Ti2V3CN4 (P-6m2)

This crystal was derived from Ti2Nb3CN4 (P-6m2; itself made from NbN by substitution) by replacing Nb by V.

The geometry is from PBEsol (our DFT code, 420 eV cutoff) under symmetry constraints. Single-point runs followed with the hybrid HSE06 (our DFT code). Values from the machine-learned potential PET-OMat-S and r2SCAN (our DFT code) follow a separate relaxation.

Computing times, on virtual CPUs of a shared AMD EPYC server
Method | k-points | One run
PBEsol (our DFT code) | 12×12×2 | 52 s on 1 CPU
r2SCAN (our DFT code) | 12×12×2 | 53 s on 1 CPU
MS-PBEl (VASP) | 12×12×2 | not given
HSE06 (our DFT code) | 11×11×2 | 62 s on 6 CPUs
PET-OMat-S | n/a | under 1 s on 1 CPU
PBEsol+DMFT (w2dynamics) | 18×18×4 | not given
One run is the wall time to compute the 10-atom cell from scratch, at fixed geometry with those k-points, plus any analysis of its bands, orbitals and charges, which differs between methods. DMFT's k-points and times are for primitive cells, which can have fewer atoms, and one run covers its bands and all the iterations of its loop.

The formation energy's elemental references include diamond-cubic C. HSE06 tends to make a metal's bands too wide and its moments too large, so a GGA is often nearer to measurement. The density of states is a broadened average over interpolated bands, and can be 20% or more from the value at the Fermi level itself. The spins were started parallel, and another order may lie lower.

Hexagonal, P-6m2 (No. 187), with a = 2.793 Å, c = 13.273 Å
C 1f (2/3, 1/3, 1/2)
N 2i (2/3, 1/3, 0.0974), 2i (2/3, 1/3, 0.2899)
Ti 2g (0, 0, 0.3977)
V 1a (0, 0, 0), 2g (0, 0, 0.1965)

Formation energy (eV/atom): PBEsol gives −1.124, PET-OMat-S gives −1.033, r2SCAN gives −1.135
Spin moment per atom (μB): PBEsol gives 0.09, HSE06 gives 0.13, r2SCAN gives 0.12
Volume per atom (Å³): PBEsol gives 8.97, PET-OMat-S gives 9.20, r2SCAN gives 9.15
Bulk modulus (GPa): PBEsol gives 306, PET-OMat-S gives 302, r2SCAN gives 301
Density of states at E_F (states/eV per atom): PBEsol gives 0.51, HSE06 gives 0.20, r2SCAN gives 0.36
Shear modulus (GPa): PBEsol gives 165, PET-OMat-S gives 186, r2SCAN gives 175

It has no band gap in PBEsol, and the states at the Fermi level are mainly Ti d and V d. It has none in HSE06 either. Dynamical mean-field theory (PBEsol+DMFT in w2dynamics; U = 4.6 eV and J = 0.57 eV on Ti d; U = 5.8 eV and J = 0.64 eV on V d; a static U of 6 eV on N p) describes the paramagnet at 600 K. Such results depend on U and J, and some true Mott insulators stay metals. The paramagnet is a Fermi liquid. It has a mass enhancement of 1.2 and no large unscreened d moment.

At 0 K, PBEsol finds no imaginary vibration at the zone centre.